Crystal record: Ge5Si2C3 (Cm)

The starting structure is that of C (Fd-3m), with 1/2 of the C replaced by Ge and 1/5 of the C replaced by Si in one ordered arrangement.

Method
VASP relaxed the cell in PBEsol, with PBE PAW potentials (C, Si, Ge_d), a 520 eV cutoff, Gaussian smearing of 0.1 eV. A copy was also relaxed with the machine-learned potential PET-MAD-S 1.6.

Computing times, on virtual CPUs of a shared Intel Xeon server
Method | k-points | One run
PBEsol (VASP) | 10×7×10 | 3.7 min on 4 CPUs
LAK (VASP) | 10×7×10 | 7.2 min on 2 CPUs
PET-MAD-S 1.6 | n/a | under 1 s on 1 CPU
One run is the wall time to compute the 10-atom cell from scratch, at fixed geometry with those k-points, plus any analysis of its bands, orbitals and charges, which differs between methods.

A machine-learned potential finds that this structure, once disturbed, distorts and gains at least 30 meV per atom. The formation energy's elemental references include diamond-cubic C. The density of states is a broadened average over interpolated bands, and can be 20% or more from the value at the Fermi level itself.

Structure
The crystal is monoclinic (Cm). Its primitive cell in JSON:
{"lattice_angstrom": [[0.0, 2.8086, 0.0], [-1.2305, 0.0, 4.6064], [10.5691, -1.4043, 0.6476]], "species": ["C", "C", "C", "Si", "Si", "Ge", "Ge", "Ge", "Ge", "Ge"], "fractional": [[0.5272, 0.7248, 0.0544], [0.5756, 0.5427, 0.1512], [0.0827, 0.3822, 0.1654], [0.7979, 0.9367, 0.5958], [0.9135, 0.0597, 0.827], [0.0236, 0.9947, 0.0472], [0.1749, 0.2993, 0.3499], [0.6749, 0.8289, 0.3498], [0.3007, 0.4543, 0.6014], [0.429, 0.5267, 0.858]]}

Properties
Formation energy (eV/atom): PBEsol gives 0.526, PET-MAD-S 1.6 gives 0.674
Volume per atom (Å³): PBEsol gives 13.90, PET-MAD-S 1.6 gives 14.15
Density of states at E_F (states/eV per atom): PBEsol gives 0.28

It has no band gap in PBEsol.

Stability
At 0 K, PET-MAD-S 1.6 finds it unstable, with imaginary vibration at the zone centre (down to 71i cm⁻¹). In PBEsol it is unstable against its elements.